Relaxed structures: Ru4AuGa5

In Ru4AuGa5, every Au atom was replaced by Cu, Zn, Ag or Pt. Each began in the structure of Ru4AuGa5, and the atoms and the lattice relaxed within its symmetry.

Ru4AuGa5 (P4/mmm), relaxed in PBEsol (our DFT code):
{"group": "P4/mmm", "cell": {"a": 3.054, "c": 14.908}, "sites": [["Au", "1a", 0, 0, 0], ["Ga", "1d", 0.5, 0.5, 0.5], ["Ga", "2h", 0.5, 0.5, 0.1159], ["Ga", "2h", 0.5, 0.5, 0.3052], ["Ru", "2g", 0, 0, 0.2019], ["Ru", "2g", 0, 0, 0.4012]]}

Ru4AuGa5 (P4/mmm), relaxed in SG4 (VASP):
{"group": "P4/mmm", "cell": {"a": 3.055, "c": 14.904}, "sites": [["Au", "1a", 0, 0, 0], ["Ga", "1d", 0.5, 0.5, 0.5], ["Ga", "2h", 0.5, 0.5, 0.1153], ["Ga", "2h", 0.5, 0.5, 0.3048], ["Ru", "2g", 0, 0, 0.2018], ["Ru", "2g", 0, 0, 0.4011]]}

Ru4AuGa5 (P4/mmm), relaxed in r2SCAN+SOC (our DFT code):
{"group": "P4/mmm", "cell": {"a": 3.064, "c": 14.949}, "sites": [["Au", "1a", 0, 0, 0], ["Ga", "1d", 0.5, 0.5, 0.5], ["Ga", "2h", 0.5, 0.5, 0.1164], ["Ga", "2h", 0.5, 0.5, 0.3055], ["Ru", "2g", 0, 0, 0.2012], ["Ru", "2g", 0, 0, 0.4009]]}

Ru4CuGa5 (P4/mmm), relaxed in PBEsol (our DFT code):
{"group": "P4/mmm", "cell": {"a": 3.029, "c": 14.502}, "sites": [["Cu", "1a", 0, 0, 0], ["Ga", "1d", 0.5, 0.5, 0.5], ["Ga", "2h", 0.5, 0.5, 0.0993], ["Ga", "2h", 0.5, 0.5, 0.2971], ["Ru", "2g", 0, 0, 0.1924], ["Ru", "2g", 0, 0, 0.398]]}

Ru4CuGa5 (P4/mmm), relaxed in SG4 (VASP):
{"group": "P4/mmm", "cell": {"a": 3.03, "c": 14.515}, "sites": [["Cu", "1a", 0, 0, 0], ["Ga", "1d", 0.5, 0.5, 0.5], ["Ga", "2h", 0.5, 0.5, 0.0994], ["Ga", "2h", 0.5, 0.5, 0.2971], ["Ru", "2g", 0, 0, 0.1926], ["Ru", "2g", 0, 0, 0.398]]}

Ru4CuGa5 (P4/mmm), relaxed in r2SCAN+SOC (our DFT code):
{"group": "P4/mmm", "cell": {"a": 3.038, "c": 14.55}, "sites": [["Cu", "1a", 0, 0, 0], ["Ga", "1d", 0.5, 0.5, 0.5], ["Ga", "2h", 0.5, 0.5, 0.0998], ["Ga", "2h", 0.5, 0.5, 0.2972], ["Ru", "2g", 0, 0, 0.1923], ["Ru", "2g", 0, 0, 0.398]]}

Ru4ZnGa5 (P4/mmm), relaxed in PBEsol (our DFT code):
{"group": "P4/mmm", "cell": {"a": 3.089, "c": 14.269}, "sites": [["Ga", "1d", 0.5, 0.5, 0.5], ["Ga", "2h", 0.5, 0.5, 0.1035], ["Ga", "2h", 0.5, 0.5, 0.2984], ["Ru", "2g", 0, 0, 0.1904], ["Ru", "2g", 0, 0, 0.3973], ["Zn", "1a", 0, 0, 0]]}

Ru4ZnGa5 (P4/mmm), relaxed in SG4 (VASP):
{"group": "P4/mmm", "cell": {"a": 3.088, "c": 14.292}, "sites": [["Ga", "1d", 0.5, 0.5, 0.5], ["Ga", "2h", 0.5, 0.5, 0.1034], ["Ga", "2h", 0.5, 0.5, 0.2984], ["Ru", "2g", 0, 0, 0.1908], ["Ru", "2g", 0, 0, 0.3975], ["Zn", "1a", 0, 0, 0]]}

Ru4ZnGa5 (P4/mmm), relaxed in r2SCAN+SOC (our DFT code):
{"group": "P4/mmm", "cell": {"a": 3.099, "c": 14.316}, "sites": [["Ga", "1d", 0.5, 0.5, 0.5], ["Ga", "2h", 0.5, 0.5, 0.1038], ["Ga", "2h", 0.5, 0.5, 0.2986], ["Ru", "2g", 0, 0, 0.1898], ["Ru", "2g", 0, 0, 0.3971], ["Zn", "1a", 0, 0, 0]]}

Ru4AgGa5 (P4/mmm), relaxed in PBEsol (our DFT code):
{"group": "P4/mmm", "cell": {"a": 3.041, "c": 15.019}, "sites": [["Ag", "1a", 0, 0, 0], ["Ga", "1d", 0.5, 0.5, 0.5], ["Ga", "2h", 0.5, 0.5, 0.1163], ["Ga", "2h", 0.5, 0.5, 0.3054], ["Ru", "2g", 0, 0, 0.2034], ["Ru", "2g", 0, 0, 0.4018]]}

Ru4AgGa5 (P4/mmm), relaxed in SG4 (VASP):
{"group": "P4/mmm", "cell": {"a": 3.043, "c": 15.02}, "sites": [["Ag", "1a", 0, 0, 0], ["Ga", "1d", 0.5, 0.5, 0.5], ["Ga", "2h", 0.5, 0.5, 0.1159], ["Ga", "2h", 0.5, 0.5, 0.3052], ["Ru", "2g", 0, 0, 0.2033], ["Ru", "2g", 0, 0, 0.4017]]}

Ru4AgGa5 (P4/mmm), relaxed in r2SCAN+SOC (our DFT code):
{"group": "P4/mmm", "cell": {"a": 3.054, "c": 15.082}, "sites": [["Ag", "1a", 0, 0, 0], ["Ga", "1d", 0.5, 0.5, 0.5], ["Ga", "2h", 0.5, 0.5, 0.1179], ["Ga", "2h", 0.5, 0.5, 0.3061], ["Ru", "2g", 0, 0, 0.2034], ["Ru", "2g", 0, 0, 0.4019]]}

Ru4PtGa5 (P4/mmm), relaxed in PBEsol (our DFT code):
{"group": "P4/mmm", "cell": {"a": 3.017, "c": 14.916}, "sites": [["Ga", "1d", 0.5, 0.5, 0.5], ["Ga", "2h", 0.5, 0.5, 0.1083], ["Ga", "2h", 0.5, 0.5, 0.302], ["Pt", "1a", 0, 0, 0], ["Ru", "2g", 0, 0, 0.2006], ["Ru", "2g", 0, 0, 0.4005]]}

Ru4PtGa5 (P4/mmm), relaxed in SG4 (VASP):
{"group": "P4/mmm", "cell": {"a": 3.019, "c": 14.921}, "sites": [["Ga", "1d", 0.5, 0.5, 0.5], ["Ga", "2h", 0.5, 0.5, 0.108], ["Ga", "2h", 0.5, 0.5, 0.3019], ["Pt", "1a", 0, 0, 0], ["Ru", "2g", 0, 0, 0.2006], ["Ru", "2g", 0, 0, 0.4004]]}

Ru4PtGa5 (P4/mmm), relaxed in r2SCAN+SOC (our DFT code):
{"group": "P4/mmm", "cell": {"a": 3.027, "c": 14.951}, "sites": [["Ga", "1d", 0.5, 0.5, 0.5], ["Ga", "2h", 0.5, 0.5, 0.1087], ["Ga", "2h", 0.5, 0.5, 0.3021], ["Pt", "1a", 0, 0, 0], ["Ru", "2g", 0, 0, 0.2002], ["Ru", "2g", 0, 0, 0.4003]]}
